Relaxed structures: Au3Ag5

In Au3Ag5, every Au atom was replaced by Zn, Cd, In or Pt. Each began in the structure of Au3Ag5, and the atoms and the lattice relaxed within its symmetry.

Zn3Ag5 (Pm), held on the lattice of Au3Ag5, relaxed in PBEsol (VASP):
{"group": "Pm", "cell": {"a": 6.855, "b": 2.852, "c": 6.873, "beta": 93.07}, "sites": [["Ag", "1a", 0.44, 0, 0.7909], ["Ag", "1a", 0.5306, 0, 0.2088], ["Ag", "1a", 0.9802, 0, 0.2944], ["Ag", "1b", 0.7117, 0.5, 0.5428], ["Ag", "1b", 0.7988, 0.5, 0.9567], ["Zn", "1a", 0.0353, 0, 0.7045], ["Zn", "1b", 0.2057, 0.5, 0.0372], ["Zn", "1b", 0.2977, 0.5, 0.4645]]}
